Relaxed structures: ScGaGeSiO7

In ScGaGeSiO7, one Ge atom in 4 was replaced by B or Sn. All runs used one cell of 44 atoms, in which the atoms and the lattice relaxed.

ScGaGeSiO7 (P1), relaxed in r2SCAN+rVV10:
44
Lattice="-4.0204 -4.171 4.6927 4.125 -4.2172 -4.6408 4.3351 -0.1088 9.4107" pbc="T T T"
O 3.608 -3.876 -2.514
Si 2.173 -4.209 -1.891
O 2.075 -5.564 -0.991
O 1.794 -2.915 -0.948
Sc 0.068 -5.877 0.081
O 1.561 -6.946 1.002
O 4.361 -5.767 1.05
O 1.188 -1.534 1.004
O 6.467 -4.409 1.53
O 0.227 -4.331 1.491
Ge 4.376 -4.257 1.949
O 2.656 -3.892 2.172
Si 7.461 -4.302 2.833
Si 1.22 -4.224 2.795
O 4.852 -4.314 3.646
O -1.388 -4.237 3.608
O 1.68 -0.081 3.601
O 1.122 -5.579 3.695
O 0.841 -2.931 3.738
Ga -0.935 -2.607 4.619
Ga 2.237 -6.84 4.665
Ga 5.305 -2.684 4.658
Sc 5.356 -5.97 4.806
Sc -0.884 -5.892 4.767
Sc 2.184 -1.737 4.761
O 0.608 -6.962 5.688
O 3.408 -5.782 5.736
O 3.676 -2.806 5.682
O 5.514 -4.424 6.216
O -0.726 -4.347 6.177
Ge 3.424 -4.272 6.635
Ge -2.817 -4.195 6.597
O 1.703 -3.908 6.858
Si 0.268 -4.24 7.481
O 3.899 -4.33 8.332
O 0.17 -5.595 8.381
O -0.111 -2.947 8.424
O 3.238 -1.44 8.375
O 3.061 -7.18 8.47
Ga 4.353 -2.7 9.344
O 2.456 -5.798 10.422
O 2.724 -2.822 10.368
Ge 2.471 -4.288 11.321
O 0.751 -3.923 11.545

B substituting for Ge in ScGaGeSiO7 (P1), 1 in 4, spin-polarized, relaxed in r2SCAN:
44
Lattice="-4.1552 -4.1553 4.6078 4.1672 -4.1646 -4.606 4.3085 -0.0063 9.1834" pbc="T T T"
O 3.753 -4.109 -2.363
Si 2.223 -4.247 -1.817
O 2.016 -5.597 -0.923
O 1.945 -2.945 -0.868
Ga 0.149 -2.43 -0.12
Sc 0.031 -5.905 0.036
O 4.337 -5.648 0.942
O 1.318 -7.178 0.991
O 4.541 -2.801 0.99
O 1.219 -1.311 1.036
O 6.621 -4.226 1.203
O 0.16 -4.32 1.435
Ge 4.229 -4.236 1.938
O 2.564 -3.881 2.299
Si 1.074 -4.204 2.783
O 1.551 -0.063 3.148
O -1.571 -4.208 3.448
O 4.963 -4.324 3.519
O 3.663 -6.991 3.658
O 0.919 -5.556 3.651
O 0.68 -2.902 3.671
Sc 2.091 -1.666 4.488
Ga 2.019 -6.769 4.617
Ga 5.314 -2.699 4.573
Sc -1.046 -5.757 4.723
Ga -1.088 -2.72 4.678
Sc 5.103 -5.955 4.846
O 3.512 -2.823 5.41
O 3.145 -5.548 5.666
O -0.493 -4.164 5.901
O 5.688 -4.247 5.957
B -3.212 -4.214 6.342
Ge 3.157 -4.061 6.592
O 1.636 -3.538 7.292
Si 0.113 -4.074 7.39
O 3.774 -1.297 7.784
O 3.024 -7.074 8.149
O 4.052 -4.176 8.073
O -0.025 -5.497 8.169
O 2.77 -2.59 9.968
O 2.321 -5.632 10.076
Ge 2.451 -4.074 10.91
O 0.706 -3.457 10.943
Si -0.654 -4.058 11.684

B substituting for Ge in ScGaGeSiO7 (P1), 1 in 4, spin-polarized, relaxed in PBEsol:
44
Lattice="-4.1337 -4.1689 4.6093 4.1429 -4.1751 -4.607 4.3042 -0.0055 9.2033" pbc="T T T"
O 3.702 -4.13 -2.365
Si 2.164 -4.258 -1.792
O 1.987 -5.621 -0.898
O 1.939 -2.933 -0.85
Ga 0.152 -2.418 -0.106
Sc 0.029 -5.927 0.043
O 4.337 -5.677 0.943
O 1.3 -7.194 1.013
O 4.521 -2.789 0.998
O 1.227 -1.307 1.059
O 6.562 -4.249 1.219
O 0.162 -4.328 1.42
Ge 4.248 -4.251 1.938
O 2.571 -3.894 2.309
Si 1.072 -4.215 2.785
O 1.559 -0.063 3.165
O 4.966 -4.345 3.538
O -1.565 -4.224 3.459
O 3.664 -6.994 3.665
O 0.894 -5.575 3.651
O 0.679 -2.9 3.67
Sc 2.084 -1.662 4.472
Ga 2.002 -6.807 4.591
Ga 5.296 -2.695 4.57
Sc -1.035 -5.763 4.737
Ga -1.08 -2.73 4.69
Sc 5.086 -5.978 4.849
O 3.502 -2.819 5.415
O 3.15 -5.575 5.663
O -0.469 -4.175 5.901
O 5.668 -4.264 5.965
B -3.189 -4.226 6.385
Ge 3.168 -4.081 6.595
O 1.658 -3.56 7.339
Si 0.12 -4.089 7.404
O 3.757 -1.301 7.806
O 4.099 -4.194 8.072
O 3.016 -7.075 8.163
O -0.028 -5.52 8.182
O 2.769 -2.591 9.989
O 2.339 -5.656 10.091
Ge 2.456 -4.089 10.93
O 0.707 -3.469 10.943
Si -0.653 -4.072 11.702

B substituting for Ge in ScGaGeSiO7 (P1), 1 in 4, spin-polarized, relaxed in r2SCAN+rVV10:
44
Lattice="-4.1419 -4.1429 4.5909 4.1525 -4.1479 -4.5865 4.312 -0.0085 9.1632" pbc="T T T"
O 3.74 -4.089 -2.353
Si 2.212 -4.236 -1.812
O 2.005 -5.587 -0.922
O 1.938 -2.938 -0.859
Ga 0.152 -2.43 -0.106
Sc 0.03 -5.891 0.038
O 4.327 -5.629 0.943
O 1.323 -7.149 0.998
O 4.54 -2.78 1.002
O 1.224 -1.311 1.043
O 6.602 -4.221 1.209
O 0.17 -4.296 1.418
Ge 4.23 -4.221 1.939
O 2.569 -3.847 2.306
Si 1.075 -4.186 2.77
O 1.552 -0.061 3.147
O -1.569 -4.199 3.44
O 4.961 -4.314 3.517
O 3.649 -6.957 3.646
O 0.914 -5.54 3.63
O 0.672 -2.885 3.653
Sc 2.093 -1.668 4.471
Ga 2.016 -6.742 4.604
Ga 5.311 -2.689 4.567
Sc -1.037 -5.744 4.709
Ga -1.081 -2.712 4.663
Sc 5.101 -5.941 4.831
O 3.515 -2.811 5.4
O 3.139 -5.529 5.657
O -0.473 -4.153 5.879
O 5.678 -4.237 5.945
B -3.195 -4.203 6.324
Ge 3.159 -4.046 6.585
O 1.646 -3.503 7.293
Si 0.125 -4.057 7.369
O 3.778 -1.305 7.771
O 3.02 -7.052 8.132
O -0.009 -5.479 8.147
O 4.054 -4.169 8.062
O 2.778 -2.574 9.958
O 2.332 -5.62 10.061
Ge 2.454 -4.062 10.887
O 0.712 -3.454 10.911
Si -0.646 -4.058 11.652

Sn substituting for Ge in ScGaGeSiO7 (P1), 1 in 4, relaxed in r2SCAN:
44
Lattice="-4.2326 -4.1006 4.7437 4.3711 -4.2376 -4.7469 4.3353 -0.0624 9.3599" pbc="T T T"
Si 2.637 -4.099 -2.27
O 3.139 -5.518 -1.745
O 5.987 -4.289 -1.095
O 2.298 -3.077 -1.091
O 1.8 -6.619 0.549
O 1.174 -1.598 0.718
O 4.582 -5.747 0.964
O 6.847 -4.34 1.394
O 0.217 -4.221 1.458
O -0.352 -7.534 1.606
Ge 4.355 -4.246 1.842
O 2.663 -3.871 2.013
Si 1.254 -4.205 2.739
Si 7.569 -4.235 2.851
O 4.89 -4.306 3.501
O 1.193 -5.601 3.586
O -1.342 -4.178 3.6
O 0.969 -2.958 3.771
Ga -0.879 -2.404 4.392
Ga 2.25 -6.846 4.715
Sc -0.961 -5.897 4.721
Sc 5.394 -5.902 4.69
Ga 5.306 -2.766 4.694
Sc 2.201 -1.673 4.809
O 0.57 -6.892 5.703
O 3.458 -5.717 5.723
O 3.624 -2.869 5.727
O 5.78 -4.312 5.972
O -0.829 -4.36 6.252
Sn -2.865 -3.997 6.454
Ge 3.29 -4.278 6.709
O 1.603 -3.998 7.064
Si 0.113 -4.237 7.599
O 4.05 -4.268 8.297
O 2.829 -7.009 8.432
O -0.068 -5.577 8.502
O -0.302 -2.922 8.485
O 3.017 -1.386 8.453
Ga 4.11 -2.733 9.491
Sc 4.177 -5.95 9.628
O 2.371 -2.945 10.28
O 2.167 -5.658 10.479
Ge 2.087 -4.219 11.456
O 0.527 -3.756 12.089

Sn substituting for Ge in ScGaGeSiO7 (P1), 1 in 4, relaxed in PBEsol (doubtful: this method may have relaxed the cell to another structure than the given one):
44
Lattice="-4.1163 -4.1529 4.7646 4.228 -4.2374 -4.7414 4.3338 -0.0785 9.4927" pbc="T T T"
O 3.683 -3.377 -2.982
Si 2.401 -4.047 -2.167
O 2.883 -5.424 -1.519
O 1.941 -2.915 -1.077
O 5.833 -4.304 -0.989
O 1.702 -6.695 0.673
O 1.185 -1.624 0.872
O 4.64 -2.818 1.034
O 4.499 -5.82 1.064
O 6.682 -4.348 1.465
O 0.102 -4.361 1.577
Ge 4.291 -4.299 1.937
O 2.563 -4.037 2.054
Si 1.174 -4.283 2.843
Si 7.535 -4.236 2.867
O 4.823 -4.356 3.611
O -1.331 -4.193 3.681
O 1.108 -5.646 3.76
O 0.953 -2.96 3.807
Ga -0.864 -2.427 4.484
Ga 5.243 -2.772 4.748
Ga 2.229 -6.916 4.834
Sc 5.374 -5.966 4.777
Sc -0.928 -5.901 4.788
Sc 2.191 -1.708 4.875
O 3.463 -5.8 5.792
O 3.595 -2.882 5.803
O 5.626 -4.358 6.119
O -0.764 -4.404 6.316
Sn -2.815 -4.056 6.588
Ge 3.378 -4.343 6.773
O 1.677 -4.078 7.147
Si 0.183 -4.305 7.674
O 4.062 -4.392 8.416
O 3.165 -1.406 8.453
O 2.888 -7.118 8.556
O -0.025 -5.665 8.56
O -0.192 -2.981 8.581
Ga 4.294 -2.715 9.385
Sc 4.158 -6.035 9.765
O 2.597 -2.875 10.351
O 2.209 -5.686 10.532
Ge 2.362 -4.213 11.501
O 0.71 -3.73 12.007

Sn substituting for Ge in ScGaGeSiO7 (P1), 1 in 4, relaxed in r2SCAN+rVV10:
44
Lattice="-4.2125 -4.0836 4.7184 4.3499 -4.2219 -4.7236 4.3462 -0.0591 9.3407" pbc="T T T"
Si 2.619 -4.099 -2.256
O 3.143 -5.518 -1.745
O 5.959 -4.282 -1.074
O 2.278 -3.088 -1.068
O 1.799 -6.578 0.556
O 1.174 -1.587 0.721
O 4.577 -5.73 0.981
O 6.843 -4.32 1.396
O 0.211 -4.205 1.454
O -0.359 -7.505 1.594
Ge 4.351 -4.226 1.847
O 2.658 -3.837 1.99
Si 1.257 -4.193 2.724
Si 7.559 -4.208 2.854
O 4.876 -4.287 3.506
O 1.202 -5.595 3.559
O -1.332 -4.171 3.593
O 0.977 -2.959 3.769
Ga -0.86 -2.402 4.384
Ga 2.26 -6.82 4.699
Sc -0.954 -5.888 4.71
Sc 5.39 -5.885 4.683
Ga 5.303 -2.747 4.688
Sc 2.208 -1.674 4.802
O 0.592 -6.851 5.696
O 3.461 -5.696 5.712
O 3.64 -2.844 5.725
O 5.77 -4.306 5.972
O -0.811 -4.331 6.215
Sn -2.849 -3.972 6.432
Ge 3.306 -4.258 6.695
O 1.62 -3.957 7.043
Si 0.128 -4.214 7.563
O 4.063 -4.252 8.281
O 2.825 -6.966 8.403
O -0.296 -2.903 8.45
O 3.035 -1.374 8.43
O -0.052 -5.554 8.462
Ga 4.127 -2.716 9.467
Sc 4.188 -5.925 9.6
O 2.389 -2.932 10.246
O 2.179 -5.636 10.46
Ge 2.111 -4.195 11.432
O 0.557 -3.703 12.065
